Crystal record: Al6C3P2 (R-3m)

Al6C3P2 was modelled from Al6C3N2 (R3m) by replacing N by P.

PBE: plane-wave DFT (VASP), gave the structure
MACE-MPA-0: machine-learned potential, relaxed for itself

Computing times, on virtual CPUs of a shared server
Method | k-points | One run
PBE (VASP) | 10×10×10 | 3 min on 2 CPUs
MACE-MPA-0 | n/a | under 1 s on 1 CPU
One run is the wall time to compute the 11-atom cell from scratch, at fixed geometry with those k-points, plus any analysis of its bands, orbitals and charges, which differs between methods.

The density of states is a broadened average over interpolated bands, and can be 20% or more from the value at the Fermi level itself. The formation energy's elemental references include diamond-cubic C and orthorhombic P.

The crystal is trigonal (R-3m). Its primitive cell in POSCAR format:
Al6C3P2
1.0
1.7551 3.0398 0
1.7551 -3.0398 0
0 2.0266 -15.0445
C P Al
3 2 6
Direct
0.1399 0.8601 0.5804
0.0003 0.9997 0.999
0.8608 0.1392 0.4176
0.739 0.261 0.783
0.2617 0.7383 0.215
0.0967 0.9033 0.7099
0.6881 0.3119 0.9356
0.187 0.813 0.4389
0.904 0.096 0.2881
0.8136 0.1864 0.5591
0.3125 0.6875 0.0625

Formation energy (eV/atom): PBE gives −0.163, MACE-MPA-0 gives −0.196
Volume per atom (Å³): PBE gives 14.59, MACE-MPA-0 gives 14.40
Bulk modulus (GPa): MACE-MPA-0 gives 124
Density of states within 0.4 eV of E_F (states/eV per atom): PBE gives 0.10

It has no band gap in PBE, and the states at the Fermi level are mainly P p.

At 0 K, MACE-MPA-0 finds no imaginary vibration in a supercell of 44 atoms.